Relaxed structures: Ba4CaAg

Films of Ba4CaAg with (110) faces were cut to different thicknesses. Each has the bulk's composition, and bare surfaces. Indices refer to the conventional cell of the ordered crystal (P4/mmm). The in-plane lattice was held at the bulk's, and all atoms relaxed.

Ba4CaAg (P4/mmm), relaxed in PBEsol:
{"group": "P4/mmm", "cell": {"a": 4.095, "c": 16.538}, "sites": [["Ag", "1d", 0.5, 0.5, 0.5], ["Ba", "2g", 0, 0, 0.3865], ["Ba", "2h", 0.5, 0.5, 0.1804], ["Ca", "1a", 0, 0, 0]]}

The (110) surface of Ba4CaAg (P4/mmm), 5.8 Å film, relaxed in r2SCAN:
12
Lattice="17.4458 0 0 0 5.9145 0 0 0 15.889" pbc="T T F"
Ba 3.056 0 6.313
Ba 14.39 0 6.313
Ba 6.689 2.957 6.394
Ba 10.757 2.957 6.394
Ca 0 2.957 6.74
Ag 8.723 0 6.927
Ag 8.723 2.957 8.962
Ca 0 0 9.149
Ba 6.689 0 9.495
Ba 10.757 0 9.495
Ba 3.056 2.957 9.576
Ba 14.39 2.957 9.576

The (110) surface of Ba4CaAg (P4/mmm), 5.8 Å film, relaxed in PBEsol:
12
Lattice="16.5383 0 0 0 5.7905 0 0 0 15.889" pbc="T T F"
Ba 2.907 0 6.366
Ba 13.632 0 6.366
Ba 6.302 2.895 6.419
Ba 10.236 2.895 6.419
Ca 0 2.895 6.738
Ag 8.269 0 6.929
Ag 8.269 2.895 8.96
Ca 0 0 9.151
Ba 6.302 0 9.47
Ba 10.236 0 9.47
Ba 2.907 2.895 9.523
Ba 13.632 2.895 9.523

The (110) surface of Ba4CaAg (P4/mmm), 8.7 Å film, relaxed in r2SCAN:
18
Lattice="17.4458 0 0 0 5.9145 0 0 0 18.778" pbc="T T F"
Ba 2.949 0 6.205
Ba 14.497 0 6.205
Ba 6.74 2.957 6.45
Ba 10.706 2.957 6.45
Ag 8.723 0 6.677
Ca 0 2.957 6.981
Ca 0 0 9.389
Ba 6.721 0 9.389
Ba 10.725 0 9.389
Ba 3.312 2.957 9.389
Ag 8.723 2.957 9.389
Ba 14.134 2.957 9.389
Ca 0 2.957 11.797
Ag 8.723 0 12.101
Ba 6.74 2.957 12.328
Ba 10.706 2.957 12.328
Ba 2.949 0 12.573
Ba 14.497 0 12.573

The (110) surface of Ba4CaAg (P4/mmm), 8.7 Å film, relaxed in PBEsol:
18
Lattice="16.5383 0 0 0 5.7905 0 0 0 18.778" pbc="T T F"
Ba 2.818 0 6.319
Ba 13.72 0 6.319
Ba 6.347 2.895 6.486
Ba 10.191 2.895 6.486
Ag 8.269 0 6.691
Ca 0 2.895 7.043
Ca 0 0 9.389
Ba 6.35 0 9.389
Ba 10.188 0 9.389
Ba 3.187 2.895 9.389
Ag 8.269 2.895 9.389
Ba 13.351 2.895 9.389
Ca 0 2.895 11.735
Ag 8.269 0 12.087
Ba 6.347 2.895 12.292
Ba 10.191 2.895 12.292
Ba 2.818 0 12.459
Ba 13.72 0 12.459

The (110) surface of Ba4CaAg (P4/mmm), 11.6 Å film, relaxed in r2SCAN:
24
Lattice="17.4458 0 0 0 5.9145 0 0 0 21.667" pbc="T T F"
Ba 2.933 0 6.286
Ba 14.513 0 6.286
Ba 6.716 2.957 6.352
Ba 10.73 2.957 6.352
Ag 8.723 0 6.664
Ca 0 2.957 7.046
Ag 8.723 2.957 9.161
Ba 6.79 0 9.381
Ba 10.656 0 9.381
Ba 3.275 2.957 9.387
Ba 14.171 2.957 9.387
Ca 0 0 9.526
Ca 0 2.957 12.141
Ba 3.275 0 12.28
Ba 14.171 0 12.28
Ba 6.79 2.957 12.286
Ba 10.656 2.957 12.286
Ag 8.723 0 12.506
Ca 0 0 14.621
Ag 8.723 2.957 15.003
Ba 6.716 0 15.315
Ba 10.73 0 15.315
Ba 2.933 2.957 15.381
Ba 14.513 2.957 15.381

The (110) surface of Ba4CaAg (P4/mmm), 11.6 Å film, relaxed in PBEsol:
24
Lattice="16.5383 0 0 0 5.7905 0 0 0 21.667" pbc="T T F"
Ba 2.799 0 6.395
Ba 13.739 0 6.395
Ba 6.324 2.895 6.426
Ba 10.214 2.895 6.426
Ag 8.269 0 6.746
Ca 0 2.895 7.048
Ag 8.269 2.895 9.178
Ba 6.384 0 9.411
Ba 10.154 0 9.411
Ba 3.105 2.895 9.43
Ba 13.434 2.895 9.43
Ca 0 0 9.521
Ca 0 2.895 12.146
Ba 3.105 0 12.237
Ba 13.434 0 12.237
Ba 6.384 2.895 12.256
Ba 10.154 2.895 12.256
Ag 8.269 0 12.489
Ca 0 0 14.619
Ag 8.269 2.895 14.921
Ba 6.324 0 15.241
Ba 10.214 0 15.241
Ba 2.799 2.895 15.272
Ba 13.739 2.895 15.272
